Relaxed structures: Ca3Ag4Al7

One point defect at a time was put into Ca3Ag4Al7: Ag-on-Al antisite (6-fold site); Ca vacancy (17-fold site); Ag vacancy (6-fold site). The perfect cell has 28 atoms. Its lattice was held, and the atoms relaxed.

Ca3Ag4Al7 (P-1), relaxed in r2SCAN:
{"group": "P-1", "cell": {"a": 4.385, "b": 8.31, "c": 8.613, "alpha": 101.74, "beta": 104.75, "gamma": 105.3}, "sites": [["Ag", "2i", 0.282, 0.403, 0.1603], ["Ag", "2i", 0.3752, 0.0368, 0.7132], ["Al", "1h", 0.5, 0.5, 0.5], ["Al", "2i", 0.2009, 0.7026, 0.6996], ["Al", "2i", 0.2763, 0.1383, 0.4146], ["Al", "2i", 0.3453, 0.6693, 0.0221], ["Ca", "1a", 0, 0, 0], ["Ca", "2i", 0.0035, 0.6991, 0.308]]}

Ca3Ag4Al7 (P-1), relaxed in PBEsol:
{"group": "P-1", "cell": {"a": 4.357, "b": 8.262, "c": 8.541, "alpha": 70.32, "beta": 75.22, "gamma": 74.71}, "sites": [["Ag", "2i", 0.1213, 0.5966, 0.1601], ["Ag", "2i", 0.3394, 0.037, 0.2845], ["Al", "1g", 0, 0.5, 0.5], ["Al", "2i", 0.1425, 0.1333, 0.5814], ["Al", "2i", 0.3241, 0.3291, 0.0234], ["Al", "2i", 0.4977, 0.7026, 0.3017], ["Ca", "1a", 0, 0, 0], ["Ca", "2i", 0.3046, 0.6972, 0.6935]]}

Ca3Ag4Al7 (P-1), relaxed in r2SCAN+D3(BJ):
{"group": "P-1", "cell": {"a": 4.359, "b": 8.252, "c": 8.546, "alpha": 101.69, "beta": 104.77, "gamma": 105.31}, "sites": [["Ag", "2i", 0.2818, 0.4027, 0.1604], ["Ag", "2i", 0.3756, 0.0371, 0.7138], ["Al", "1h", 0.5, 0.5, 0.5], ["Al", "2i", 0.2001, 0.7019, 0.6984], ["Al", "2i", 0.2764, 0.138, 0.4152], ["Al", "2i", 0.3455, 0.6694, 0.0222], ["Ca", "1a", 0, 0, 0], ["Ca", "2i", 0.0032, 0.699, 0.3074]]}

A neutral Ag-on-Al antisite (6-fold site) in Ca3Ag4Al7 (P-1), 28-atom cell, relaxed in r2SCAN:
28
Lattice="8.0153 -2.1926 -0.0146 2.4318 2.1926 7.9661 0 -8.7705 0" pbc="T T T"
Ca 8.023 -10.952 0.018
Al 2.732 -6.581 0.164
Al 2.772 -2.192 0.163
Ag 5.189 -6.579 1.252
Ag 5.21 -2.191 1.307
Ag 1.035 -6.53 2.296
Ag 1.038 -2.241 2.263
Al 6.363 -8.737 2.376
Ca 3.186 -4.39 2.447
Al 6.379 -4.419 2.368
Ca 3.127 0.005 2.464
Ag 7.705 -2.198 3.238
Al 7.893 -6.572 3.279
Al 5.227 -6.573 3.955
Al 5.132 -2.194 3.99
Al 2.558 -6.577 4.695
Al 2.509 -2.193 4.674
Ca 7.31 -8.772 5.481
Ca 7.307 -4.383 5.497
Al 4.075 -4.372 5.583
Al 4.097 -0.014 5.561
Ag 9.443 -6.583 5.677
Ag 9.481 -2.186 5.704
Ag 5.251 -6.582 6.662
Ag 5.309 -2.192 6.664
Al 7.705 -6.585 7.794
Al 7.745 -2.185 7.789
Ca 2.458 -2.202 7.96

A neutral Ag-on-Al antisite (6-fold site) in Ca3Ag4Al7 (P-1), 28-atom cell, relaxed in PBEsol:
28
Lattice="7.97 -2.1783 -0.0232 2.4093 2.1783 7.8989 0 -8.713 0" pbc="T T T"
Ca 0.01 0.005 0.028
Al 2.704 -6.541 0.172
Al 2.753 -2.173 0.172
Ag 5.155 -6.536 1.233
Ag 5.187 -2.177 1.294
Ag 1.03 -2.224 2.225
Ag 1.023 -6.489 2.26
Al 6.336 -8.679 2.361
Ca 3.18 -4.363 2.408
Al 6.355 -4.391 2.353
Ca 3.114 0.006 2.434
Ag 7.671 -2.184 3.224
Al 7.91 -6.527 3.289
Al 5.195 -6.529 3.919
Al 5.098 -2.181 3.956
Al 2.483 -6.528 4.615
Al 2.438 -2.186 4.595
Ca 7.246 -8.717 5.443
Ca 7.245 -4.353 5.462
Al 4.043 -4.346 5.524
Al 4.058 -0.012 5.506
Ag 9.386 -6.54 5.646
Ag 9.414 -2.172 5.631
Ag 5.221 -6.538 6.604
Ag 5.271 -2.177 6.617
Al 7.665 -6.545 7.714
Al 7.711 -2.169 7.705
Ca 2.435 -2.181 7.893

A neutral Ag-on-Al antisite (6-fold site) in Ca3Ag4Al7 (P-1), 28-atom cell, relaxed in r2SCAN+D3(BJ):
28
Lattice="7.9594 -2.1794 -0.0186 2.4107 2.1794 7.904 0 -8.7177 0" pbc="T T T"
Ca 7.968 -2.17 0.014
Al 2.71 -6.54 0.161
Al 2.75 -2.178 0.16
Ag 5.153 -6.54 1.239
Ag 5.176 -2.178 1.292
Ag 1.031 -2.228 2.24
Ag 1.028 -6.489 2.274
Al 6.317 -8.686 2.364
Ca 3.163 -4.363 2.422
Al 6.332 -4.392 2.358
Ca 3.103 0.005 2.438
Ag 7.66 -2.185 3.22
Al 7.842 -6.532 3.258
Al 5.187 -6.534 3.922
Al 5.095 -2.181 3.954
Al 2.483 -2.181 4.632
Al 2.53 -6.537 4.651
Ca 7.256 -8.72 5.443
Ca 7.253 -4.358 5.457
Al 4.046 -4.346 5.527
Al 4.066 -0.012 5.507
Ag 9.373 -6.544 5.634
Ag 9.409 -2.174 5.657
Ag 5.21 -6.541 6.61
Ag 5.265 -2.178 6.611
Al 7.651 -6.547 7.73
Al 7.69 -2.172 7.725
Ca 2.436 -2.187 7.898

A neutral Ca vacancy (17-fold site) in Ca3Ag4Al7 (P-1), 28-atom cell, relaxed in r2SCAN:
27
Lattice="8.0153 -2.1926 -0.0146 2.4318 2.1926 7.9661 0 -8.7705 0" pbc="T T T"
Ca 7.995 -10.935 -0.01
Al 2.733 -6.685 0.225
Al 2.743 -2.1 0.199
Ag 5.193 -6.591 1.287
Ag 5.167 -2.176 1.322
Ag 0.998 -6.607 2.289
Ag 1.024 -2.161 2.256
Al 6.289 -8.785 2.43
Ca 3.151 -4.39 2.427
Al 6.381 -4.368 2.399
Al 7.886 -6.579 3.245
Al 7.929 -2.193 3.308
Al 5.235 -6.557 3.957
Al 5.241 -2.214 4.022
Al 2.587 -6.65 4.595
Al 2.559 -2.111 4.558
Ca 7.296 -8.763 5.513
Ca 7.295 -4.394 5.531
Al 4.107 -0.029 5.522
Ag 9.456 -6.578 5.599
Al 4.067 -4.355 5.59
Ag 9.461 -2.187 5.693
Ag 5.216 -6.579 6.61
Ag 5.287 -2.2 6.744
Al 7.618 -6.589 7.823
Al 7.736 -2.178 7.811
Ca 2.437 -2.219 7.94

A neutral Ca vacancy (17-fold site) in Ca3Ag4Al7 (P-1), 28-atom cell, relaxed in PBEsol:
27
Lattice="7.97 -2.1783 -0.0232 2.4093 2.1783 7.8989 0 -8.713 0" pbc="T T T"
Ca 7.947 -10.863 -0.022
Al 2.709 -6.648 0.235
Al 2.715 -2.079 0.207
Ag 5.159 -6.549 1.267
Ag 5.129 -2.16 1.303
Ag 0.974 -6.555 2.244
Ag 1 -2.156 2.212
Al 6.252 -8.729 2.409
Ca 3.141 -4.36 2.391
Al 6.34 -4.334 2.389
Al 7.889 -6.533 3.248
Al 7.964 -2.18 3.308
Al 5.196 -6.514 3.915
Al 5.214 -2.197 3.984
Al 2.507 -6.614 4.508
Al 2.489 -2.094 4.481
Ca 7.236 -8.71 5.469
Ca 7.238 -4.361 5.491
Al 4.035 -4.326 5.53
Al 4.072 -0.029 5.47
Ag 9.397 -6.536 5.563
Ag 9.406 -2.175 5.666
Ag 5.189 -6.535 6.548
Ag 5.252 -2.185 6.691
Al 7.597 -6.546 7.73
Al 7.695 -2.164 7.734
Ca 2.415 -2.205 7.874

A neutral Ca vacancy (17-fold site) in Ca3Ag4Al7 (P-1), 28-atom cell, relaxed in r2SCAN+D3(BJ):
27
Lattice="7.9594 -2.1794 -0.0186 2.4107 2.1794 7.904 0 -8.7177 0" pbc="T T T"
Ca 7.937 -10.868 -0.014
Al 2.713 -6.649 0.223
Al 2.722 -2.085 0.195
Ag 5.157 -6.552 1.274
Ag 5.128 -2.161 1.312
Ag 1.017 -2.146 2.23
Ag 0.992 -6.57 2.267
Al 6.24 -8.733 2.419
Ca 3.126 -4.363 2.4
Al 6.334 -4.34 2.388
Al 7.837 -6.539 3.221
Al 7.885 -2.181 3.287
Al 5.197 -6.515 3.923
Al 5.206 -2.203 3.991
Al 2.56 -6.611 4.55
Al 2.531 -2.097 4.512
Ca 7.243 -8.711 5.472
Ca 7.242 -4.366 5.492
Al 4.035 -4.329 5.535
Al 4.08 -0.029 5.461
Ag 9.382 -6.538 5.557
Ag 9.393 -2.174 5.652
Ag 5.173 -6.54 6.555
Ag 5.244 -2.187 6.694
Al 7.564 -6.55 7.758
Al 7.68 -2.164 7.75
Ca 2.415 -2.207 7.877

A neutral Ag vacancy (6-fold site) in Ca3Ag4Al7 (P-1), 28-atom cell, relaxed in r2SCAN:
27
Lattice="8.0153 -2.1926 -0.0146 2.4318 2.1926 7.9661 0 -8.7705 0" pbc="T T T"
Ca 0.017 -0.01 0.012
Al 2.747 -6.45 0.116
Al 2.749 -2.323 0.111
Ag 5.195 -6.579 1.247
Ag 5.169 -2.191 1.276
Al 6.374 -8.772 2.345
Ag 1.008 -6.57 2.284
Al 6.38 -4.384 2.349
Ag 1.019 -2.199 2.275
Ca 3.169 -8.761 2.408
Ca 3.172 -4.391 2.525
Al 7.877 -6.57 3.274
Al 7.907 -2.196 3.314
Al 5.205 -6.588 3.98
Al 5.198 -2.18 3.994
Al 2.506 -2.164 4.649
Al 2.558 -6.604 4.687
Ca 7.262 -8.779 5.502
Ca 7.253 -4.376 5.508
Ag 9.461 -6.574 5.647
Al 4.088 -4.355 5.596
Al 4.059 -0.029 5.592
Ag 9.399 -2.196 5.733
Ag 5.311 -6.583 6.717
Al 7.79 -6.585 7.768
Al 7.572 -2.185 7.817
Ca 2.524 -2.193 7.922

A neutral Ag vacancy (6-fold site) in Ca3Ag4Al7 (P-1), 28-atom cell, relaxed in PBEsol:
27
Lattice="7.97 -2.1783 -0.0232 2.4093 2.1783 7.8989 0 -8.713 0" pbc="T T T"
Ca 0.015 -0.006 0.007
Al 2.721 -6.392 0.12
Al 2.729 -2.327 0.109
Ag 5.157 -6.534 1.231
Ag 5.138 -2.179 1.266
Ag 1.001 -6.527 2.243
Ag 1.011 -2.185 2.222
Al 6.34 -8.713 2.334
Al 6.347 -4.357 2.331
Ca 3.162 -8.706 2.367
Ca 3.166 -4.359 2.501
Al 7.886 -6.526 3.273
Al 7.921 -2.184 3.308
Al 5.171 -6.543 3.945
Al 5.171 -2.166 3.976
Al 2.483 -6.567 4.611
Al 2.43 -2.144 4.579
Al 4.058 -4.326 5.537
Ca 7.193 -4.35 5.469
Al 4.026 -0.026 5.527
Ca 7.204 -0.006 5.459
Ag 9.406 -6.532 5.601
Ag 9.339 -2.181 5.7
Ag 5.276 -6.541 6.668
Al 7.749 -6.543 7.689
Al 7.511 -2.17 7.73
Ca 2.489 -2.18 7.852

A neutral Ag vacancy (6-fold site) in Ca3Ag4Al7 (P-1), 28-atom cell, relaxed in r2SCAN+D3(BJ):
27
Lattice="7.9594 -2.1794 -0.0186 2.4107 2.1794 7.904 0 -8.7177 0" pbc="T T T"
Ca 0.017 -0.009 0.011
Al 2.731 -6.391 0.109
Al 2.734 -2.332 0.102
Ag 5.163 -6.539 1.236
Ag 5.137 -2.178 1.267
Ag 1.015 -2.186 2.247
Al 6.328 -8.72 2.336
Ag 1.005 -6.531 2.261
Al 6.332 -4.357 2.332
Ca 3.147 -8.708 2.376
Ca 3.149 -4.364 2.509
Al 7.822 -6.53 3.245
Al 7.857 -2.185 3.289
Al 5.166 -6.548 3.95
Al 5.163 -2.166 3.973
Al 2.533 -6.568 4.647
Al 2.479 -2.146 4.605
Ca 7.21 -8.723 5.458
Ca 7.199 -4.353 5.465
Al 4.06 -4.325 5.548
Al 4.029 -0.032 5.54
Ag 9.393 -6.534 5.6
Ag 9.325 -2.182 5.696
Ag 5.268 -6.545 6.671
Al 7.736 -6.545 7.704
Al 7.487 -2.172 7.748
Ca 2.502 -2.181 7.857
